Trigonal SnGe2Se2Te from first principles

The starting structure is that of GeSe (Fm-3m), with 1/3 of the Se replaced by Te and 1/3 of the Ge replaced by Sn in one ordered arrangement.

Method
VASP relaxed the cell in PBEsol, with PBE PAW potentials (Ge_d, Se, Sn_d, Te), a 500 eV cutoff, Gaussian smearing of 0.1 eV. A copy was also relaxed with the machine-learned potential SevenNet-l3i5.

Computing times, on virtual CPUs of a shared server
Method | k-points | One run
PBEsol (VASP) | 11×11×4 | 2.4 min on 1 CPU
SevenNet-l3i5 | n/a | under 1 s on 1 CPU
One run is the wall time to compute the 6-atom cell from scratch, at fixed geometry with those k-points, plus any analysis of its bands, orbitals and charges, which differs between methods.

A machine-learned potential finds that this structure, once disturbed, distorts and gains at least 15 meV per atom.

Structure
The crystal is trigonal (P-3m1). Its primitive cell in JSON:
{"lattice_angstrom": [[4.1041, 0.0, 0.0], [-2.0521, 3.5543, 0.0], [0.0, 0.0, 10.0638]], "species": ["Ge", "Ge", "Se", "Se", "Sn", "Te"], "fractional": [[0.3333, 0.6667, 0.827], [0.6667, 0.3333, 0.173], [0.6667, 0.3333, 0.6756], [0.3333, 0.6667, 0.3244], [0.0, 0.0, 0.5], [0.0, 0.0, 0.0]]}

Sn has 6 Se at 2.96 Å; Ge has 3 Se at 2.82 and 3 Te at 2.94 Å.

Properties
Property | PBEsol | SevenNet-l3i5
Formation energy (eV/atom) | −0.250 | −0.239
Volume per atom (Å³) | 24.47 | 25.96
Bulk modulus (GPa) | n/a | 51

It has no band gap in PBEsol.

Stability
At 0 K, SevenNet-l3i5 finds it unstable, with imaginary vibration at the zone centre (down to 76i cm⁻¹).